Relaxed structures: CdGa2Se4

In CdGa2Se4, a fraction x of the Ga atoms was replaced by In. Every composition used one cell of 7 atoms with 2 of these sites, and the atoms and the lattice relaxed.

CdInGaSe4 (I-4), relaxed in LDA (GPAW):
{"group": "I-4", "cell": {"a": 5.636, "c": 11.185}, "sites": [["Cd", "2a", 0, 0, 0], ["Ga", "2b", 0, 0, 0.5], ["In", "2d", 0, 0.5, 0.75], ["Se", "8g", 0.2042, 0.735, 0.3654]]}

CdIn2Se4 (I-4), relaxed in PBE (our DFT code):
{"group": "I-4", "cell": {"a": 6.004, "c": 11.795}, "sites": [["Cd", "2a", 0, 0, 0], ["In", "2b", 0, 0, 0.5], ["In", "2d", 0, 0.5, 0.75], ["Se", "8g", 0.2284, 0.7365, 0.364]]}
